Relaxed structures: Zr3CrAl2C2

In Zr3CrAl2C2, one Cr atom in 4 was replaced by Mn or Fe. All runs used one cell of 32 atoms, in which the atoms and the lattice relaxed.

Zr3CrAl2C2 (P3m1), spin-polarized, relaxed in HSE06:
{"group": "P3m1", "cell": {"a": 3.24, "c": 14.164}, "sites": [["Al", "1b", "1/3", "2/3", 0.245], ["Al", "1c", "2/3", "1/3", 0.7642], ["C", "1a", 0, 0, 0.5043], ["C", "1a", 0, 0, 0.983], ["Cr", "1b", "1/3", "2/3", 0.9181], ["Zr", "1b", "1/3", "2/3", 0.5947], ["Zr", "1c", "2/3", "1/3", 0.0758], ["Zr", "1c", "2/3", "1/3", 0.4149]]}

Zr3CrAl2C2 (P3m1), spin-polarized, relaxed in HSE03:
{"group": "P3m1", "cell": {"a": 3.242, "c": 14.166}, "sites": [["Al", "1b", "1/3", "2/3", 0.245], ["Al", "1c", "2/3", "1/3", 0.7644], ["C", "1a", 0, 0, 0.5043], ["C", "1a", 0, 0, 0.9828], ["Cr", "1b", "1/3", "2/3", 0.918], ["Zr", "1b", "1/3", "2/3", 0.5948], ["Zr", "1c", "2/3", "1/3", 0.0758], ["Zr", "1c", "2/3", "1/3", 0.4149]]}

Mn substituting for Cr in Zr3CrAl2C2 (P3m1), 1 in 4, spin-polarized, relaxed in r2SCAN:
{"group": "P3m1", "cell": {"a": 6.485, "c": 14.082}, "sites": [["Al", "1a", 0, 0, 0.7559], ["Al", "1c", "2/3", "1/3", 0.2331], ["Al", "3d", 0.0049, 0.5025, 0.7556], ["Al", "3d", 0.1623, 0.3246, 0.2331], ["C", "1b", "1/3", "2/3", 0.0217], ["C", "1b", "1/3", "2/3", 0.4938], ["C", "3d", 0.3339, 0.1669, 0.4947], ["C", "3d", 0.3352, 0.1676, 0.0208], ["Cr", "3d", 0.5014, 0.0028, 0.0826], ["Mn", "1a", 0, 0, 0.0847], ["Zr", "1a", 0, 0, 0.4032], ["Zr", "1c", "2/3", "1/3", 0.5856], ["Zr", "1c", "2/3", "1/3", 0.9233], ["Zr", "3d", 0.1668, 0.3336, 0.9255], ["Zr", "3d", 0.1668, 0.3337, 0.5851], ["Zr", "3d", 0.5002, 0.0003, 0.4023]]}

Mn substituting for Cr in Zr3CrAl2C2 (P3m1), 1 in 4, spin-polarized, relaxed in PBEsol:
{"group": "P3m1", "cell": {"a": 6.412, "c": 13.904}, "sites": [["Al", "1a", 0, 0, 0.7565], ["Al", "1c", "2/3", "1/3", 0.2297], ["Al", "3d", 0.0011, 0.5005, 0.7565], ["Al", "3d", 0.1628, 0.3255, 0.2295], ["C", "1b", "1/3", "2/3", 0.0232], ["C", "1b", "1/3", "2/3", 0.4925], ["C", "3d", 0.3333, 0.1667, 0.0242], ["C", "3d", 0.334, 0.167, 0.4931], ["Cr", "3d", 0.0001, 0.5001, 0.0847], ["Mn", "1a", 0, 0, 0.0836], ["Zr", "1a", 0, 0, 0.4009], ["Zr", "1c", "2/3", "1/3", 0.5845], ["Zr", "1c", "2/3", "1/3", 0.9282], ["Zr", "3d", 0.1666, 0.3332, 0.9283], ["Zr", "3d", 0.1668, 0.3336, 0.5844], ["Zr", "3d", 0.5001, 0.0002, 0.3996]]}

Mn substituting for Cr in Zr3CrAl2C2 (P3m1), 1 in 4, spin-polarized, relaxed in HSE06:
{"group": "P3m1", "cell": {"a": 6.484, "c": 14.11}, "sites": [["Al", "1a", 0, 0, 0.7557], ["Al", "1c", "2/3", "1/3", 0.2351], ["Al", "3d", 0.0076, 0.5038, 0.7549], ["Al", "3d", 0.1649, 0.3299, 0.236], ["C", "1b", "1/3", "2/3", 0.0186], ["C", "1b", "1/3", "2/3", 0.495], ["C", "3d", 0.3337, 0.1669, 0.4957], ["C", "3d", 0.338, 0.169, 0.017], ["Cr", "3d", 0.5033, 0.0067, 0.081], ["Mn", "1a", 0, 0, 0.0866], ["Zr", "1a", 0, 0, 0.4052], ["Zr", "1c", "2/3", "1/3", 0.5857], ["Zr", "1c", "2/3", "1/3", 0.9203], ["Zr", "3d", 0.1667, 0.3335, 0.585], ["Zr", "3d", 0.1669, 0.3338, 0.9249], ["Zr", "3d", 0.5002, 0.0004, 0.4048]]}

Mn substituting for Cr in Zr3CrAl2C2 (P3m1), 1 in 4, spin-polarized, relaxed in HSE03:
{"group": "P3m1", "cell": {"a": 6.487, "c": 14.115}, "sites": [["Al", "1a", 0, 0, 0.7557], ["Al", "1c", "2/3", "1/3", 0.235], ["Al", "3d", 0.0072, 0.5036, 0.755], ["Al", "3d", 0.1651, 0.3302, 0.2359], ["C", "1b", "1/3", "2/3", 0.0187], ["C", "1b", "1/3", "2/3", 0.495], ["C", "3d", 0.3337, 0.1669, 0.4956], ["C", "3d", 0.3381, 0.169, 0.0171], ["Cr", "3d", 0.5031, 0.0063, 0.081], ["Mn", "1a", 0, 0, 0.0865], ["Zr", "1a", 0, 0, 0.4051], ["Zr", "1c", "2/3", "1/3", 0.5858], ["Zr", "1c", "2/3", "1/3", 0.9204], ["Zr", "3d", 0.1667, 0.3334, 0.585], ["Zr", "3d", 0.1669, 0.3337, 0.9249], ["Zr", "3d", 0.5002, 0.0003, 0.4047]]}

Fe substituting for Cr in Zr3CrAl2C2 (P3m1), 1 in 4, spin-polarized, relaxed in r2SCAN:
{"group": "P3m1", "cell": {"a": 6.491, "c": 14.0}, "sites": [["Al", "1a", 0, 0, 0.7564], ["Al", "1c", "2/3", "1/3", 0.2332], ["Al", "3d", 0.0099, 0.505, 0.756], ["Al", "3d", 0.156, 0.3119, 0.2313], ["C", "1b", "1/3", "2/3", 0.0236], ["C", "1b", "1/3", "2/3", 0.4925], ["C", "3d", 0.3346, 0.1673, 0.4943], ["C", "3d", 0.3371, 0.1686, 0.021], ["Cr", "3d", 0.5025, 0.0051, 0.084], ["Fe", "1a", 0, 0, 0.0838], ["Zr", "1a", 0, 0, 0.4034], ["Zr", "1c", "2/3", "1/3", 0.5858], ["Zr", "1c", "2/3", "1/3", 0.9233], ["Zr", "3d", 0.1662, 0.3324, 0.9273], ["Zr", "3d", 0.167, 0.3341, 0.5849], ["Zr", "3d", 0.5002, 0.0005, 0.4005]]}

Fe substituting for Cr in Zr3CrAl2C2 (P3m1), 1 in 4, spin-polarized, relaxed in PBEsol:
{"group": "P3m1", "cell": {"a": 6.418, "c": 13.824}, "sites": [["Al", "1a", 0, 0, 0.7574], ["Al", "1c", "2/3", "1/3", 0.2286], ["Al", "3d", 0.004, 0.502, 0.7572], ["Al", "3d", 0.1577, 0.3154, 0.2276], ["C", "1b", "1/3", "2/3", 0.0252], ["C", "1b", "1/3", "2/3", 0.491], ["C", "3d", 0.3347, 0.1674, 0.4925], ["C", "3d", 0.3357, 0.1678, 0.0254], ["Cr", "3d", 0.5015, 0.0029, 0.0858], ["Fe", "1a", 0, 0, 0.0806], ["Zr", "1a", 0, 0, 0.4009], ["Zr", "1c", "2/3", "1/3", 0.5844], ["Zr", "1c", "2/3", "1/3", 0.9283], ["Zr", "3d", 0.1664, 0.3328, 0.931], ["Zr", "3d", 0.1671, 0.3342, 0.5839], ["Zr", "3d", 0.5002, 0.0005, 0.3977]]}

Fe substituting for Cr in Zr3CrAl2C2 (P3m1), 1 in 4, spin-polarized, relaxed in HSE06 (doubtful):
{"group": "P3m1", "cell": {"a": 6.498, "c": 14.067}, "sites": [["Al", "1a", 0, 0, 0.7553], ["Al", "1c", "2/3", "1/3", 0.2359], ["Al", "3d", 0.0014, 0.5007, 0.7554], ["Al", "3d", 0.1586, 0.3173, 0.2342], ["C", "1b", "1/3", "2/3", 0.0189], ["C", "1b", "1/3", "2/3", 0.4943], ["C", "3d", 0.3341, 0.167, 0.4953], ["C", "3d", 0.3387, 0.1694, 0.0149], ["Cr", "3d", 0.0012, 0.5006, 0.0838], ["Fe", "1a", 0, 0, 0.0846], ["Zr", "1a", 0, 0, 0.4053], ["Zr", "1c", "2/3", "1/3", 0.5857], ["Zr", "1c", "2/3", "1/3", 0.9244], ["Zr", "3d", 0.1651, 0.3302, 0.9263], ["Zr", "3d", 0.167, 0.334, 0.5848], ["Zr", "3d", 0.5002, 0.0004, 0.4038]]}

Fe substituting for Cr in Zr3CrAl2C2 (P3m1), 1 in 4, spin-polarized, relaxed in HSE03 (doubtful):
{"group": "P3m1", "cell": {"a": 6.5, "c": 14.069}, "sites": [["Al", "1a", 0, 0, 0.7554], ["Al", "1c", "2/3", "1/3", 0.2357], ["Al", "3d", 0.0027, 0.5014, 0.7554], ["Al", "3d", 0.1588, 0.3175, 0.2341], ["C", "1b", "1/3", "2/3", 0.0192], ["C", "1b", "1/3", "2/3", 0.4942], ["C", "3d", 0.3341, 0.1671, 0.4952], ["C", "3d", 0.3388, 0.1694, 0.0153], ["Cr", "3d", 0.0004, 0.5002, 0.0836], ["Fe", "1a", 0, 0, 0.0847], ["Zr", "1a", 0, 0, 0.4052], ["Zr", "1c", "2/3", "1/3", 0.5857], ["Zr", "1c", "2/3", "1/3", 0.9241], ["Zr", "3d", 0.1652, 0.3305, 0.9263], ["Zr", "3d", 0.167, 0.334, 0.5849], ["Zr", "3d", 0.5002, 0.0004, 0.4037]]}
